Relaxed structures: HfSSe

In HfSSe, every Hf atom was replaced by W or Re. Each began in the structure of HfSSe, and the atoms and the lattice relaxed within its symmetry.

HfSSe (R3m), relaxed in rev-vdW-DF2 (VASP):
{"group": "R3m", "cell": {"a": 3.579, "c": 18.95}, "sites": [["Hf", "3a", 0, 0, 0.9963], ["S", "3a", 0, 0, 0.5832], ["Se", "3a", 0, 0, 0.7545]]}

HfSSe (R3m), relaxed in r2SCAN+rVV10 (VASP):
{"group": "R3m", "cell": {"a": 3.585, "c": 19.108}, "sites": [["Hf", "3a", 0, 0, 0.0035], ["S", "3a", 0, 0, 0.4153], ["Se", "3a", 0, 0, 0.2472]]}

WSSe (R3m), relaxed in rev-vdW-DF2 (VASP):
{"group": "R3m", "cell": {"a": 3.238, "c": 19.081}, "sites": [["S", "3a", 0, 0, 0.583], ["Se", "3a", 0, 0, 0.7539], ["W", "3a", 0, 0, 0.9971]]}

ReSSe (R3m), unstable to distortion according to a learned potential, relaxed in r2SCAN+rVV10 (VASP):
{"group": "R3m", "cell": {"a": 3.219, "c": 19.024}, "sites": [["Re", "3a", 0, 0, 0.0046], ["S", "3a", 0, 0, 0.4154], ["Se", "3a", 0, 0, 0.246]]}

ReSSe (R3m), held on the lattice of HfSSe, relaxed in rev-vdW-DF2 (VASP):
{"group": "R3m", "cell": {"a": 3.579, "c": 18.951}, "sites": [["Re", "3a", 0, 0, 0.0032], ["S", "3a", 0, 0, 0.4076], ["Se", "3a", 0, 0, 0.2552]]}
